Relaxed structures: Cd2Zn5STe6

In Cd2Zn5STe6, every Cd atom was replaced by Mg, Hg or Pb. Each began in the structure of Cd2Zn5STe6, and the atoms and the lattice relaxed within its symmetry.

Mg2Zn5STe6 (R3m), held on the lattice of Cd2Zn5STe6, relaxed in PBE (VASP):
{"group": "R3m", "cell": {"a": 4.386, "c": 75.587}, "sites": [["Mg", "3a", 0, 0, 0.2112], ["Mg", "3a", 0, 0, 0.9299], ["S", "3a", 0, 0, 0.7494], ["Te", "3a", 0, 0, 0.0393], ["Te", "3a", 0, 0, 0.1738], ["Te", "3a", 0, 0, 0.3253], ["Te", "3a", 0, 0, 0.4595], ["Te", "3a", 0, 0, 0.6112], ["Te", "3a", 0, 0, 0.8926], ["Zn", "3a", 0, 0, 0.0747], ["Zn", "3a", 0, 0, 0.3607], ["Zn", "3a", 0, 0, 0.4949], ["Zn", "3a", 0, 0, 0.6466], ["Zn", "3a", 0, 0, 0.7807]]}
